Relaxed structures: AuIn2

Films of AuIn2 with (111) faces were cut to different thicknesses. Each has the bulk's composition, and bare surfaces. The in-plane lattice was held at the bulk's, and all atoms relaxed.

The (111) surface of AuIn2 (Fm-3m), 3.8 Å film, relaxed in PBEsol (VASP):
3
Lattice="4.6224 0 0 -2.3112 4.0031 0 0 0 14.8867" pbc="T T F"
In 0 0 6.658
Au 2.311 1.334 7.443
In 0 2.669 8.229

The (111) surface of AuIn2 (Fm-3m), 7.5 Å film, relaxed in PBEsol (VASP):
6
Lattice="4.6224 0 0 -2.3112 4.0031 0 0 0 18.6602" pbc="T T F"
In 0 0 6.503
Au 2.311 1.334 7.427
In 0 2.669 8.379
In 2.311 1.334 10.281
Au 0 2.669 11.233
In 0 0 12.157

The (111) surface of AuIn2 (Fm-3m), 11.3 Å film, relaxed in PBEsol (VASP):
9
Lattice="4.6224 0 0 -2.3112 4.0031 0 0 0 22.4337" pbc="T T F"
In 0 0 6.448
Au 2.311 1.334 7.399
In 0 2.669 8.352
In 2.311 1.334 10.241
Au 0 2.669 11.217
In 0 0 12.193
In 0 2.669 14.081
Au 0 0 15.035
In 2.311 1.334 15.985

The (111) surface of AuIn2 (Fm-3m), 15.1 Å film, relaxed in PBEsol (VASP):
12
Lattice="4.6224 0 0 -2.3112 4.0031 0 0 0 26.2072" pbc="T T F"
In 0 0 6.467
Au 2.311 1.334 7.399
In 0 2.669 8.349
In 2.311 1.334 10.24
Au 0 2.669 11.211
In 0 0 12.15
In 0 2.669 14.058
Au 0 0 14.997
In 2.311 1.334 15.967
In 0 0 17.859
Au 2.311 1.334 18.808
In 0 2.669 19.74
